Relaxed structures: In3PSb2

In In3PSb2, every In atom was replaced by Al or Ga. Each began in the structure of In3PSb2, and the atoms and the lattice relaxed within its symmetry.

In3PSb2 (Imm2), relaxed in r2SCAN (our DFT code):
{"group": "Imm2", "cell": {"a": 4.488, "b": 13.447, "c": 6.314}, "sites": [["In", "2a", 0, 0, 0.0291], ["In", "4d", 0, 0.3458, 0.9852], ["P", "2b", 0, 0.5, 0.7465], ["Sb", "4d", 0, 0.1653, 0.752]]}

In3PSb2 (Imm2), relaxed in AM05 (VASP):
{"group": "Imm2", "cell": {"a": 4.474, "b": 13.42, "c": 6.302}, "sites": [["In", "2a", 0, 0, 0.0291], ["In", "4d", 0, 0.3459, 0.9849], ["P", "2b", 0, 0.5, 0.7465], ["Sb", "4d", 0, 0.1655, 0.7523]]}

In3PSb2 (Imm2), relaxed in LDA (CP2K):
{"group": "Imm2", "cell": {"a": 4.43, "b": 13.277, "c": 6.23}, "sites": [["In", "2a", 0, 0, 0.0289], ["In", "4d", 0, 0.3456, 0.9852], ["P", "2b", 0, 0.5, 0.7461], ["Sb", "4d", 0, 0.1654, 0.7523]]}

Al3PSb2 (Imm2), relaxed in r2SCAN (our DFT code):
{"group": "Imm2", "cell": {"a": 4.203, "b": 12.597, "c": 5.924}, "sites": [["Al", "2a", 0, 0, 0.9665], ["Al", "4d", 0, 0.3469, 0.0172], ["P", "2b", 0, 0.5, 0.253], ["Sb", "4d", 0, 0.1647, 0.248]]}

Al3PSb2 (Imm2), relaxed in AM05 (VASP):
{"group": "Imm2", "cell": {"a": 4.205, "b": 12.593, "c": 5.919}, "sites": [["Al", "2a", 0, 0, 0.9657], ["Al", "4d", 0, 0.3473, 0.0174], ["P", "2b", 0, 0.5, 0.2539], ["Sb", "4d", 0, 0.1648, 0.2478]]}

Ga3PSb2 (Imm2), relaxed in r2SCAN (our DFT code):
{"group": "Imm2", "cell": {"a": 4.183, "b": 12.516, "c": 5.884}, "sites": [["Ga", "2a", 0, 0, 0.968], ["Ga", "4d", 0, 0.3467, 0.0164], ["P", "2b", 0, 0.5, 0.2514], ["Sb", "4d", 0, 0.1651, 0.2489]]}

Ga3PSb2 (Imm2), relaxed in AM05 (VASP):
{"group": "Imm2", "cell": {"a": 4.178, "b": 12.492, "c": 5.871}, "sites": [["Ga", "2a", 0, 0, 0.9677], ["Ga", "4d", 0, 0.347, 0.0164], ["P", "2b", 0, 0.5, 0.252], ["Sb", "4d", 0, 0.1652, 0.2488]]}

Ga3PSb2 (Imm2), relaxed in LDA (CP2K):
{"group": "Imm2", "cell": {"a": 4.14, "b": 12.374, "c": 5.811}, "sites": [["Ga", "2a", 0, 0, 0.9682], ["Ga", "4d", 0, 0.3466, 0.016], ["P", "2b", 0, 0.5, 0.2521], ["Sb", "4d", 0, 0.1651, 0.2489]]}

Ga3PSb2 (Imm2), held on the lattice of In3PSb2, relaxed in r2SCAN (our DFT code):
{"group": "Imm2", "cell": {"a": 4.488, "b": 13.447, "c": 6.314}, "sites": [["Ga", "2a", 0, 0, 0.028], ["Ga", "4d", 0, 0.3475, 0.985], ["P", "2b", 0, 0.5, 0.7542], ["Sb", "4d", 0, 0.1655, 0.7489]]}

Ga3PSb2 (Imm2), held on the lattice of In3PSb2, relaxed in PBEsol (our DFT code):
{"group": "Imm2", "cell": {"a": 4.463, "b": 13.383, "c": 6.281}, "sites": [["Ga", "2a", 0, 0, 0.0289], ["Ga", "4d", 0, 0.3475, 0.9848], ["P", "2b", 0, 0.5, 0.7535], ["Sb", "4d", 0, 0.1656, 0.7491]]}

Ga3PSb2 (Imm2), held on the lattice of In3PSb2, relaxed in AM05 (VASP):
{"group": "Imm2", "cell": {"a": 4.474, "b": 13.42, "c": 6.302}, "sites": [["Ga", "2a", 0, 0, 0.9716], ["Ga", "4d", 0, 0.3475, 0.0151], ["P", "2b", 0, 0.5, 0.246], ["Sb", "4d", 0, 0.1656, 0.2511]]}

Ga3PSb2 (Imm2), held on the lattice of In3PSb2, relaxed in LDA (CP2K):
{"group": "Imm2", "cell": {"a": 4.43, "b": 13.278, "c": 6.23}, "sites": [["Ga", "2a", 0, 0, 0.0283], ["Ga", "4d", 0, 0.3471, 0.9851], ["P", "2b", 0, 0.5, 0.7535], ["Sb", "4d", 0, 0.1655, 0.7489]]}
